Relaxed structures: ScGe2SbTe5

One point defect at a time was put into ScGe2SbTe5: Sb vacancy; Ge-on-Te antisite (next to 6 Ge); Te vacancy (next to 3 Sb). The perfect cell has 36 atoms. Its lattice was held, and the atoms relaxed.

A neutral Sb vacancy in ScGe2SbTe5 (P3m1), 36-atom cell, relaxed in rev-vdW-DF2 (VASP):
{"group": "P3m1", "cell": {"a": 8.429, "c": 17.062}, "sites": [["Ge", "1b", "1/3", "2/3", 0.1134], ["Ge", "1c", "2/3", "1/3", 0.9022], ["Ge", "3d", 0.1677, 0.3353, 0.9005], ["Ge", "3d", 0.3269, 0.1634, 0.1115], ["Sb", "3d", 0.5049, 0.0099, 0.3358], ["Sc", "1a", 0, 0, 0.6791], ["Sc", "3d", 0.5012, 0.0024, 0.6783], ["Te", "1a", 0, 0, 0.9899], ["Te", "1b", "1/3", "2/3", 0.43], ["Te", "1b", "1/3", "2/3", 0.7769], ["Te", "1c", "2/3", "1/3", 0.1975], ["Te", "1c", "2/3", "1/3", 0.5859], ["Te", "3d", 0.0008, 0.5004, 0.9906], ["Te", "3d", 0.1649, 0.3298, 0.1994], ["Te", "3d", 0.1661, 0.3323, 0.5854], ["Te", "3d", 0.3123, 0.1562, 0.4214], ["Te", "3d", 0.3324, 0.1662, 0.7775]]}
